Computed properties of Hf2SnGeO8 (C2/m)

This crystal was modelled from Hf2ZrTiO8 (C2/m; itself made from HfO2 by substitution) by replacing Ti by Ge, then replacing Zr by Sn.

How was it computed?
VASP relaxed the cell in PBEsol, with PBE PAW potentials (O, Ge_d, Sn_d, Hf_pv), a 520 eV cutoff, Gaussian smearing of 0.1 eV. That geometry also served for the hybrid HSE06@PBE (GPAW) and r2SCAN (GPAW).

Computing times, on virtual CPUs of a shared server
Method | k-points | One run
PBEsol (VASP) | 9×9×5 | not given
r2SCAN (GPAW) | 9×9×5 | 41 min on 8 CPUs
HSE06@PBE (GPAW) | 5×5×3 | 24 min on 8 CPUs
One run is the wall time to compute the 12-atom cell from scratch, at fixed geometry with those k-points, plus any analysis of its bands, orbitals and charges, which differs between methods.

A machine-learned potential finds that this structure, once disturbed, distorts and gains at least 134 meV per atom.

Where are the atoms?
The crystal is monoclinic (C2/m). Its primitive cell in POSCAR format:
Hf2SnGeO8
1.0
6.2268 -1.7177 0.1384
6.2268 1.7177 0.1384
-0.9879 0 5.8768
O Ge Sn Hf
8 1 1 2
Direct
0.9283 0.9283 0.8509
0.8268 0.8268 0.4618
0.4427 0.4427 0.2839
0.2976 0.2976 0.912
0.7024 0.7024 0.088
0.5573 0.5573 0.7161
0.1732 0.1732 0.5382
0.0717 0.0717 0.1491
0.5 0.5 0
0 0 0.5
0.7501 0.7501 0.7559
0.2499 0.2499 0.2441

Hf has 8 O at 2.00 to 2.38 Å; Sn has 8 O at 2.14 to 2.39 Å; Ge has 8 O at 1.93 to 2.50 Å.

What does the calculation predict?
Property | Method and value
Band gap (eV) | PBEsol gives 1.83, HSE06@PBE gives 3.22, r2SCAN gives 2.31
Formation energy (eV/atom) | PBEsol gives −2.478
Volume per atom (Å³) | PBEsol gives 10.52
Harmonic-mean electron mass (m_e) | PBEsol gives 0.365

In PBEsol the gap is indirect; the valence edge is mainly O p; the conduction edge is mainly O p, Sn s and O s. The machine-learned potential SevenNet-0 has no result, as it relaxes the crystal to another structure.